Computed properties of Ga3Al2P2Bi3 (R3m)

Ga3Al2P2Bi3 was derived from Ga3Al2P2Sb3 (R3m; itself made from GaSb by substitution) by replacing Sb by Bi.

Structure relaxed by r2SCAN in our DFT code. Relaxed separately: PBEsol (our DFT code).

Computing times, on virtual CPUs of a shared AMD EPYC server
Method | k-points | One run
r2SCAN (our DFT code) | 8×8×8 | 3.4 min on 1 CPU
PBEsol (our DFT code) | 8×8×8 | 1.7 min on 1 CPU
OFR2 (VASP) | 8×8×8 | not given
HSE12s+SOC (our DFT code) | 5×5×5 | 2.8 min on 16 CPUs
HSE06 (our DFT code) | 8×8×8 | 90 s on 16 CPUs
One run is the wall time to compute the 10-atom cell from scratch, at fixed geometry with those k-points, plus any analysis of its bands, orbitals and charges, which differs between methods.

The formation energy's elemental references include orthorhombic P. For the thermal conductivity, force constants were fitted to randomly displaced supercells, with k-meshes of their own, for the phonons' Boltzmann equation with three-phonon, four-phonon and isotope scattering. The crystal is perfect, ordered and at its 0 K volume, and conduction and scattering by electrons are left out. With r2SCAN or PBEsol, half of about 90 measured crystals came within a fifth and nine in ten within a factor of 2, not counting the softest and most anharmonic, for which no value is given. Where a gap was too narrow for Born charges, long-range dipole forces are left out, which in tests changed a value by up to about 10%. A random alloy can conduct several times less than an ordered one, and tens of times less if its masses differ widely. A learned potential lacks long-range dipole forces, and is typically 10 to 25% from DFT.

Method | Formation energy (eV/atom) | Volume per atom (Å³) | Mean lattice thermal conductivity at 300 K (W/(m K)) | Bulk modulus (GPa)
r2SCAN | −0.131 | 27.04 | 8.3 | n/a
PBEsol | −0.033 | 26.81 | 4.7 | 53

It has no band gap in r2SCAN. It has none in HSE06 either.

At 0 K, r2SCAN finds no imaginary vibration at the zone centre.

The crystal is trigonal (R3m). Its primitive cell in JSON:
{"lattice_angstrom": [[-4.2361, 0.0, 0.0], [2.1181, -3.6686, 0.0], [2.1181, 1.2229, 17.3993]], "species": ["Al", "Al", "P", "P", "Ga", "Ga", "Ga", "Bi", "Bi", "Bi"], "fractional": [[0.3946, 0.1973, 0.5919], [0.612, 0.806, 0.418], [0.2968, 0.6484, 0.9452], [0.7031, 0.8516, 0.5547], [0.9886, 0.9943, 0.9829], [0.2064, 0.6032, 0.8096], [0.8005, 0.4002, 0.2007], [0.4997, 0.2498, 0.7495], [0.9044, 0.4522, 0.3566], [0.094, 0.047, 0.1409]]}